Trigonal Au4Ag5Sn3 from first principles

This crystal was modelled from Ni4Cu5Sn3 (P3m1; itself made from Cu3Sn by substitution) by replacing Ni by Au, then replacing Cu by Ag.

PBEsol: plane-wave DFT (VASP), gave the structure
SevenNet-l3i5: machine-learned potential, relaxed for itself

Computing times, on virtual CPUs of a shared server
Method | k-points | One run
PBEsol (VASP) | 8×8×3 | 2.1 min on 4 CPUs
r2SCAN (VASP) | 8×8×3 | 4.9 min on 8 CPUs
SevenNet-l3i5 | n/a | under 1 s on 1 CPU
One run is the wall time to compute the 12-atom cell from scratch, at fixed geometry with those k-points, plus any analysis of its bands, orbitals and charges, which differs between methods.

A machine-learned potential finds that this structure, once disturbed, distorts and gains at least 11 meV per atom. The density of states is a broadened average over interpolated bands, and can be 20% or more from the value at the Fermi level itself.

data_Au4Ag5Sn3
_symmetry_space_group_name_H-M 'P3m1'
_symmetry_Int_Tables_number 156
_cell_length_a 4.713
_cell_length_b 4.713
_cell_length_c 11.553
_cell_angle_alpha 90
_cell_angle_beta 90
_cell_angle_gamma 120
loop_
_atom_site_label
_atom_site_fract_x
_atom_site_fract_y
_atom_site_fract_z
Au1 0.6667 0.3333 0.9174
Au2 0.6667 0.3333 0.4152
Au3 0.3333 0.6667 0.592
Au4 0 0 0.2401
Ag1 0.3333 0.6667 0.8384
Ag2 0 0 0.7469
Ag3 0 0 0.4955
Ag4 0.6667 0.3333 0.1666
Ag5 0.3333 0.6667 0.0887
Sn1 0 0 0.9961
Sn2 0.6667 0.3333 0.6639
Sn3 0.3333 0.6667 0.3391

Method | Formation energy (eV/atom) | Volume per atom (Å³) | Density of states within 0.4 eV of E_F (states/eV per atom)
PBEsol | −0.071 | 18.52 | 0.24
SevenNet-l3i5 | −0.037 | 19.82 | n/a

It has no band gap in PBEsol.

At 0 K, SevenNet-l3i5 finds a vibration that is very soft or unstable.